Relaxed structures: CsYSTe

In CsYSTe, every Cs atom was replaced by K or Rb. Each began in the structure of CsYSTe, and the atoms and the lattice relaxed within its symmetry.

CsYSTe (R3m), relaxed in vdW-DF-cx (VASP):
{"group": "R3m", "cell": {"a": 4.231, "c": 25.319}, "sites": [["Cs", "3a", 0, 0, 0.9983], ["S", "3a", 0, 0, 0.2327], ["Te", "3a", 0, 0, 0.7738], ["Y", "3a", 0, 0, 0.5128]]}

CsYSTe (R3m), relaxed in LAK (VASP):
{"group": "R3m", "cell": {"a": 4.345, "c": 25.789}, "sites": [["Cs", "3a", 0, 0, 0.9977], ["S", "3a", 0, 0, 0.2322], ["Te", "3a", 0, 0, 0.7748], ["Y", "3a", 0, 0, 0.5128]]}

CsYSTe (R3m), relaxed in HISS (our DFT code):
{"group": "R3m", "cell": {"a": 4.284, "c": 25.424}, "sites": [["Cs", "3a", 0, 0, 0.9986], ["S", "3a", 0, 0, 0.232], ["Te", "3a", 0, 0, 0.7745], ["Y", "3a", 0, 0, 0.5125]]}

CsYSTe (R3m), relaxed in HSE06 (VASP):
{"group": "R3m", "cell": {"a": 4.287, "c": 25.503}, "sites": [["Cs", "3a", 0, 0, 0.9988], ["S", "3a", 0, 0, 0.2317], ["Te", "3a", 0, 0, 0.7746], ["Y", "3a", 0, 0, 0.5125]]}

KYSTe (R3m), relaxed in r2SCAN (our DFT code):
{"group": "R3m", "cell": {"a": 4.248, "c": 23.378}, "sites": [["K", "3a", 0, 0, 0.9975], ["S", "3a", 0, 0, 0.2387], ["Te", "3a", 0, 0, 0.768], ["Y", "3a", 0, 0, 0.5134]]}

KYSTe (R3m), relaxed in PBEsol (our DFT code):
{"group": "R3m", "cell": {"a": 4.185, "c": 23.19}, "sites": [["K", "3a", 0, 0, 0.0025], ["S", "3a", 0, 0, 0.7612], ["Te", "3a", 0, 0, 0.2323], ["Y", "3a", 0, 0, 0.4864]]}

KYSTe (R3m), relaxed in vdW-DF-cx (VASP):
{"group": "R3m", "cell": {"a": 4.195, "c": 23.295}, "sites": [["K", "3a", 0, 0, 0.9974], ["S", "3a", 0, 0, 0.239], ["Te", "3a", 0, 0, 0.7677], ["Y", "3a", 0, 0, 0.5136]]}

KYSTe (R3m), relaxed in LAK (VASP):
{"group": "R3m", "cell": {"a": 4.288, "c": 23.43}, "sites": [["K", "3a", 0, 0, 0.0032], ["S", "3a", 0, 0, 0.7605], ["Te", "3a", 0, 0, 0.2325], ["Y", "3a", 0, 0, 0.4862]]}

KYSTe (R3m), relaxed in HISS (our DFT code):
{"group": "R3m", "cell": {"a": 4.237, "c": 23.404}, "sites": [["K", "3a", 0, 0, 0.9977], ["S", "3a", 0, 0, 0.2382], ["Te", "3a", 0, 0, 0.7684], ["Y", "3a", 0, 0, 0.5133]]}

KYSTe (R3m), relaxed in HSE06 (VASP):
{"group": "R3m", "cell": {"a": 4.236, "c": 23.473}, "sites": [["K", "3a", 0, 0, 0.0022], ["S", "3a", 0, 0, 0.7619], ["Te", "3a", 0, 0, 0.2316], ["Y", "3a", 0, 0, 0.4867]]}

RbYSTe (R3m), relaxed in PBEsol (our DFT code):
{"group": "R3m", "cell": {"a": 4.209, "c": 24.099}, "sites": [["Rb", "3a", 0, 0, 0.0021], ["S", "3a", 0, 0, 0.7643], ["Te", "3a", 0, 0, 0.2293], ["Y", "3a", 0, 0, 0.4868]]}

RbYSTe (R3m), relaxed in vdW-DF-cx (VASP):
{"group": "R3m", "cell": {"a": 4.215, "c": 24.212}, "sites": [["Rb", "3a", 0, 0, 0.9978], ["S", "3a", 0, 0, 0.236], ["Te", "3a", 0, 0, 0.7707], ["Y", "3a", 0, 0, 0.5132]]}

RbYSTe (R3m), relaxed in LAK (VASP):
{"group": "R3m", "cell": {"a": 4.319, "c": 24.468}, "sites": [["Rb", "3a", 0, 0, 0.9972], ["S", "3a", 0, 0, 0.236], ["Te", "3a", 0, 0, 0.771], ["Y", "3a", 0, 0, 0.5134]]}

RbYSTe (R3m), relaxed in HISS (our DFT code):
{"group": "R3m", "cell": {"a": 4.261, "c": 24.306}, "sites": [["Rb", "3a", 0, 0, 0.998], ["S", "3a", 0, 0, 0.2353], ["Te", "3a", 0, 0, 0.7714], ["Y", "3a", 0, 0, 0.5129]]}

RbYSTe (R3m), relaxed in HSE06 (VASP):
{"group": "R3m", "cell": {"a": 4.262, "c": 24.39}, "sites": [["Rb", "3a", 0, 0, 0.9982], ["S", "3a", 0, 0, 0.2351], ["Te", "3a", 0, 0, 0.7714], ["Y", "3a", 0, 0, 0.5129]]}

RbYSTe (R3m), held on the lattice of CsYSTe, relaxed in r2SCAN (our DFT code):
{"group": "R3m", "cell": {"a": 4.293, "c": 25.599}, "sites": [["Rb", "3a", 0, 0, 0.9981], ["S", "3a", 0, 0, 0.2337], ["Te", "3a", 0, 0, 0.7732], ["Y", "3a", 0, 0, 0.5126]]}

RbYSTe (R3m), held on the lattice of CsYSTe, relaxed in PBEsol (our DFT code):
{"group": "R3m", "cell": {"a": 4.226, "c": 25.185}, "sites": [["Rb", "3a", 0, 0, 0.9982], ["S", "3a", 0, 0, 0.2341], ["Te", "3a", 0, 0, 0.7725], ["Y", "3a", 0, 0, 0.5129]]}

RbYSTe (R3m), held on the lattice of CsYSTe, relaxed in vdW-DF-cx (VASP):
{"group": "R3m", "cell": {"a": 4.231, "c": 25.321}, "sites": [["Rb", "3a", 0, 0, 0.998], ["S", "3a", 0, 0, 0.2344], ["Te", "3a", 0, 0, 0.7724], ["Y", "3a", 0, 0, 0.5129]]}

RbYSTe (R3m), held on the lattice of CsYSTe, relaxed in LAK (VASP):
{"group": "R3m", "cell": {"a": 4.346, "c": 25.79}, "sites": [["Rb", "3a", 0, 0, 0.9972], ["S", "3a", 0, 0, 0.2341], ["Te", "3a", 0, 0, 0.7732], ["Y", "3a", 0, 0, 0.5131]]}

RbYSTe (R3m), held on the lattice of CsYSTe, relaxed in HISS (our DFT code):
{"group": "R3m", "cell": {"a": 4.284, "c": 25.425}, "sites": [["Rb", "3a", 0, 0, 0.9984], ["S", "3a", 0, 0, 0.2335], ["Te", "3a", 0, 0, 0.7732], ["Y", "3a", 0, 0, 0.5126]]}

RbYSTe (R3m), held on the lattice of CsYSTe, relaxed in HSE06 (VASP):
{"group": "R3m", "cell": {"a": 4.287, "c": 25.503}, "sites": [["Rb", "3a", 0, 0, 0.9986], ["S", "3a", 0, 0, 0.2332], ["Te", "3a", 0, 0, 0.7732], ["Y", "3a", 0, 0, 0.5126]]}
